Relaxed structures: PtPdSi2

Shear strain was applied to PtPdSi2 between [001] and [100]. The strain is the decrease of the right angle between them, in hundredths of a radian. Indices refer to the conventional cell of the ordered crystal (Pmn21). Only the atoms relaxed in the strained cells.

PtPdSi2 (Pmn21), relaxed in PBEsol (Quantum ESPRESSO):
{"group": "Pmn2_1", "cell": {"a": 3.542, "b": 5.55, "c": 5.982}, "sites": [["Pd", "2a", 0, 0.2529, 0.691], ["Pt", "2a", 0, 0.7516, 0.809], ["Si", "2a", 0, 0.4253, 0.0804], ["Si", "2a", 0, 0.931, 0.4196]]}

PtPdSi2 (Pmn21), +1.12% shear strain between [001] and [100], relaxed in PBEsol (Quantum ESPRESSO):
{"group": "Pc", "cell": {"a": 3.542, "b": 5.549, "c": 6.918, "beta": 120.15}, "sites": [["Pd", "2a", 0.3105, 0.2529, 0.309], ["Pt", "2a", 0.1897, 0.2484, 0.691], ["Si", "2a", 0.5832, 0.069, 0.0803], ["Si", "2a", 0.9167, 0.4253, 0.9197]]}

PtPdSi2 (Pmn21), +2.25% shear strain between [001] and [100], relaxed in PBEsol (Quantum ESPRESSO):
{"group": "Pc", "cell": {"a": 3.542, "b": 5.549, "c": 6.884, "beta": 119.67}, "sites": [["Pd", "2a", 0.3119, 0.2529, 0.309], ["Pt", "2a", 0.1883, 0.2484, 0.691], ["Si", "2a", 0.586, 0.069, 0.0803], ["Si", "2a", 0.9137, 0.4253, 0.9198]]}

PtPdSi2 (Pmn21), +3.38% shear strain between [001] and [100], relaxed in PBEsol (Quantum ESPRESSO):
{"group": "Pc", "cell": {"a": 3.543, "b": 5.549, "c": 6.849, "beta": 119.19}, "sites": [["Pd", "2a", 0.3134, 0.253, 0.3089], ["Pt", "2a", 0.187, 0.2483, 0.691], ["Si", "2a", 0.5888, 0.0689, 0.0802], ["Si", "2a", 0.9108, 0.4253, 0.9199]]}
